Relaxed structures: W4S3Se2Te3

Biaxial strain was applied to W4S3Se2Te3 in the (001) plane. Positive strain is tensile. Indices refer to the conventional cell of the ordered crystal (Pm). The atoms and the rest of the lattice relaxed, so that the only stress is the imposed one.

W4S3Se2Te3 (Pm), relaxed in optB88-vdW (CP2K):
{"group": "Pm", "cell": {"a": 6.008, "b": 3.341, "c": 14.145, "beta": 91.53}, "sites": [["S", "1a", 0.5709, 0, 0.8955], ["S", "1b", 0.4175, 0.5, 0.4185], ["S", "1b", 0.7688, 0.5, 0.6192], ["Se", "1a", 0.2467, 0, 0.1111], ["Se", "1b", 0.0575, 0.5, 0.8436], ["Te", "1a", 0.2767, 0, 0.6221], ["Te", "1a", 0.9227, 0, 0.3471], ["Te", "1b", 0.7361, 0.5, 0.0984], ["W", "1a", 0.6562, 0, 0.505], ["W", "1a", 0.9695, 0, 0.9716], ["W", "1b", 0.0326, 0.5, 0.4937], ["W", "1b", 0.345, 0.5, 0.9836]]}

W4S3Se2Te3 (Pm), -1.5% biaxial strain in the (001) plane, relaxed in r2SCAN+rVV10 (VASP):
{"group": "Pm", "cell": {"a": 5.886, "b": 3.258, "c": 14.175, "beta": 91.32}, "sites": [["S", "1a", 0.5755, 0, 0.8949], ["S", "1b", 0.414, 0.5, 0.4164], ["S", "1b", 0.7661, 0.5, 0.6189], ["Se", "1a", 0.2479, 0, 0.1114], ["Se", "1b", 0.0625, 0.5, 0.8451], ["Te", "1a", 0.2741, 0, 0.621], ["Te", "1a", 0.9194, 0, 0.3481], ["Te", "1b", 0.7369, 0.5, 0.0991], ["W", "1a", 0.6528, 0, 0.5043], ["W", "1a", 0.9703, 0, 0.9726], ["W", "1b", 0.032, 0.5, 0.4933], ["W", "1b", 0.3486, 0.5, 0.9844]]}

W4S3Se2Te3 (Pm), -1.5% biaxial strain in the (001) plane, relaxed in rev-vdW-DF2 (VASP):
{"group": "Pm", "cell": {"a": 5.886, "b": 3.256, "c": 14.07, "beta": 91.37}, "sites": [["S", "1a", 0.5765, 0, 0.8936], ["S", "1b", 0.4128, 0.5, 0.4149], ["S", "1b", 0.7662, 0.5, 0.621], ["Se", "1a", 0.2482, 0, 0.1135], ["Se", "1b", 0.0641, 0.5, 0.8426], ["Te", "1a", 0.2736, 0, 0.6229], ["Te", "1a", 0.9175, 0, 0.3458], ["Te", "1b", 0.7379, 0.5, 0.1008], ["W", "1a", 0.6517, 0, 0.5045], ["W", "1a", 0.9698, 0, 0.9723], ["W", "1b", 0.0321, 0.5, 0.4932], ["W", "1b", 0.3497, 0.5, 0.9845]]}

W4S3Se2Te3 (Pm), -1.5% biaxial strain in the (001) plane, relaxed in optB88-vdW (CP2K):
{"group": "Pm", "cell": {"a": 5.919, "b": 3.291, "c": 14.325, "beta": 91.66}, "sites": [["S", "1a", 0.569, 0, 0.895], ["S", "1b", 0.4182, 0.5, 0.4176], ["S", "1b", 0.7725, 0.5, 0.6186], ["Se", "1a", 0.2447, 0, 0.1106], ["Se", "1b", 0.0559, 0.5, 0.8443], ["Te", "1a", 0.2796, 0, 0.6225], ["Te", "1a", 0.9222, 0, 0.3475], ["Te", "1b", 0.7347, 0.5, 0.0993], ["W", "1a", 0.6576, 0, 0.5048], ["W", "1a", 0.9656, 0, 0.9717], ["W", "1b", 0.0361, 0.5, 0.4936], ["W", "1b", 0.3437, 0.5, 0.9839]]}

W4S3Se2Te3 (Pm), +1.5% biaxial strain in the (001) plane, relaxed in r2SCAN+rVV10 (VASP):
{"group": "Pm", "cell": {"a": 6.065, "b": 3.357, "c": 13.824, "beta": 91.17}, "sites": [["S", "1a", 0.5783, 0, 0.8956], ["S", "1b", 0.4129, 0.5, 0.4183], ["S", "1b", 0.7597, 0.5, 0.6203], ["Se", "1a", 0.2523, 0, 0.1119], ["Se", "1b", 0.0656, 0.5, 0.8436], ["Te", "1a", 0.2687, 0, 0.6204], ["Te", "1a", 0.9189, 0, 0.3475], ["Te", "1b", 0.7396, 0.5, 0.0971], ["W", "1a", 0.6501, 0, 0.5048], ["W", "1a", 0.9776, 0, 0.9721], ["W", "1b", 0.0252, 0.5, 0.494], ["W", "1b", 0.351, 0.5, 0.9839]]}

W4S3Se2Te3 (Pm), +1.5% biaxial strain in the (001) plane, relaxed in rev-vdW-DF2 (VASP):
{"group": "Pm", "cell": {"a": 6.066, "b": 3.355, "c": 13.669, "beta": 91.21}, "sites": [["S", "1a", 0.5805, 0, 0.8942], ["S", "1b", 0.4107, 0.5, 0.4172], ["S", "1b", 0.7589, 0.5, 0.6231], ["Se", "1a", 0.2526, 0, 0.1144], ["Se", "1b", 0.0676, 0.5, 0.8403], ["Te", "1a", 0.2684, 0, 0.6225], ["Te", "1a", 0.9172, 0, 0.3448], ["Te", "1b", 0.7407, 0.5, 0.0987], ["W", "1a", 0.6489, 0, 0.5053], ["W", "1a", 0.9773, 0, 0.9713], ["W", "1b", 0.0248, 0.5, 0.4941], ["W", "1b", 0.3524, 0.5, 0.9836]]}

W4S3Se2Te3 (Pm), +1.5% biaxial strain in the (001) plane, relaxed in optB88-vdW (CP2K):
{"group": "Pm", "cell": {"a": 6.099, "b": 3.391, "c": 13.955, "beta": 91.36}, "sites": [["S", "1a", 0.5711, 0, 0.8957], ["S", "1b", 0.4186, 0.5, 0.4195], ["S", "1b", 0.7664, 0.5, 0.62], ["Se", "1a", 0.2472, 0, 0.1112], ["Se", "1b", 0.0581, 0.5, 0.8427], ["Te", "1a", 0.2747, 0, 0.6221], ["Te", "1a", 0.9248, 0, 0.3468], ["Te", "1b", 0.7358, 0.5, 0.0976], ["W", "1a", 0.6559, 0, 0.5052], ["W", "1a", 0.9714, 0, 0.9713], ["W", "1b", 0.0307, 0.5, 0.4942], ["W", "1b", 0.3452, 0.5, 0.9831]]}

W4S3Se2Te3 (Pm), +3% biaxial strain in the (001) plane, relaxed in r2SCAN+rVV10 (VASP):
{"group": "Pm", "cell": {"a": 6.154, "b": 3.407, "c": 13.609, "beta": 91.17}, "sites": [["S", "1a", 0.5786, 0, 0.8955], ["S", "1b", 0.4128, 0.5, 0.4191], ["S", "1b", 0.7571, 0.5, 0.6214], ["Se", "1a", 0.2545, 0, 0.1121], ["Se", "1b", 0.0669, 0.5, 0.8424], ["Te", "1a", 0.2662, 0, 0.6207], ["Te", "1a", 0.9186, 0, 0.3472], ["Te", "1b", 0.7416, 0.5, 0.0965], ["W", "1a", 0.6486, 0, 0.5052], ["W", "1a", 0.9803, 0, 0.9717], ["W", "1b", 0.0224, 0.5, 0.4948], ["W", "1b", 0.3525, 0.5, 0.983]]}

W4S3Se2Te3 (Pm), +3% biaxial strain in the (001) plane, relaxed in rev-vdW-DF2 (VASP):
{"group": "Pm", "cell": {"a": 6.155, "b": 3.405, "c": 13.435, "beta": 91.07}, "sites": [["S", "1a", 0.5819, 0, 0.894], ["S", "1b", 0.4107, 0.5, 0.4182], ["S", "1b", 0.7556, 0.5, 0.6244], ["Se", "1a", 0.2546, 0, 0.1147], ["Se", "1b", 0.0696, 0.5, 0.8389], ["Te", "1a", 0.265, 0, 0.6228], ["Te", "1a", 0.9175, 0, 0.3441], ["Te", "1b", 0.7419, 0.5, 0.0982], ["W", "1a", 0.6474, 0, 0.5057], ["W", "1a", 0.9801, 0, 0.9709], ["W", "1b", 0.0218, 0.5, 0.4948], ["W", "1b", 0.3539, 0.5, 0.9827]]}

W4S3Se2Te3 (Pm), +3% biaxial strain in the (001) plane, relaxed in optB88-vdW (CP2K):
{"group": "Pm", "cell": {"a": 6.189, "b": 3.441, "c": 13.745, "beta": 91.28}, "sites": [["S", "1a", 0.5718, 0, 0.8957], ["S", "1b", 0.4186, 0.5, 0.4202], ["S", "1b", 0.7632, 0.5, 0.6209], ["Se", "1a", 0.2495, 0, 0.1113], ["Se", "1b", 0.0595, 0.5, 0.8418], ["Te", "1a", 0.2716, 0, 0.6223], ["Te", "1a", 0.925, 0, 0.3465], ["Te", "1b", 0.7376, 0.5, 0.0971], ["W", "1a", 0.6541, 0, 0.5054], ["W", "1a", 0.9744, 0, 0.9711], ["W", "1b", 0.0278, 0.5, 0.4949], ["W", "1b", 0.3469, 0.5, 0.9822]]}

W4S3Se2Te3 (Pm), +3% biaxial strain in the (001) plane, other dimensions held, relaxed in r2SCAN+rVV10 (VASP):
{"group": "Pm", "cell": {"a": 6.154, "b": 3.407, "c": 14.007, "beta": 91.24}, "sites": [["S", "1a", 0.5774, 0, 0.8973], ["S", "1b", 0.4133, 0.5, 0.4222], ["S", "1b", 0.759, 0.5, 0.6187], ["Se", "1a", 0.2534, 0, 0.108], ["Se", "1b", 0.0662, 0.5, 0.8453], ["Te", "1a", 0.2667, 0, 0.6185], ["Te", "1a", 0.918, 0, 0.3516], ["Te", "1b", 0.7418, 0.5, 0.0931], ["W", "1a", 0.6494, 0, 0.5058], ["W", "1a", 0.9801, 0, 0.9712], ["W", "1b", 0.0229, 0.5, 0.4953], ["W", "1b", 0.3518, 0.5, 0.9826]]}

W4S3Se2Te3 (Pm), +3% biaxial strain in the (001) plane, other dimensions held, relaxed in rev-vdW-DF2 (VASP):
{"group": "Pm", "cell": {"a": 6.155, "b": 3.405, "c": 13.874, "beta": 91.29}, "sites": [["S", "1a", 0.5792, 0, 0.8963], ["S", "1b", 0.4117, 0.5, 0.4215], ["S", "1b", 0.7591, 0.5, 0.6212], ["Se", "1a", 0.2529, 0, 0.1101], ["Se", "1b", 0.0674, 0.5, 0.8422], ["Te", "1a", 0.2672, 0, 0.6203], ["Te", "1a", 0.9171, 0, 0.349], ["Te", "1b", 0.742, 0.5, 0.0946], ["W", "1a", 0.649, 0, 0.5062], ["W", "1a", 0.9788, 0, 0.9704], ["W", "1b", 0.0232, 0.5, 0.4953], ["W", "1b", 0.3523, 0.5, 0.9823]]}

W4S3Se2Te3 (Pm), +3% biaxial strain in the (001) plane, other dimensions held, relaxed in optB88-vdW (CP2K):
{"group": "Pm", "cell": {"a": 6.189, "b": 3.441, "c": 14.148, "beta": 91.5}, "sites": [["S", "1a", 0.5689, 0, 0.8979], ["S", "1b", 0.4198, 0.5, 0.423], ["S", "1b", 0.7668, 0.5, 0.6179], ["Se", "1a", 0.248, 0, 0.1075], ["Se", "1b", 0.057, 0.5, 0.8449], ["Te", "1a", 0.2739, 0, 0.6198], ["Te", "1a", 0.9248, 0, 0.3506], ["Te", "1b", 0.7375, 0.5, 0.094], ["W", "1a", 0.6561, 0, 0.5058], ["W", "1a", 0.9727, 0, 0.9709], ["W", "1b", 0.0295, 0.5, 0.4951], ["W", "1b", 0.345, 0.5, 0.9821]]}
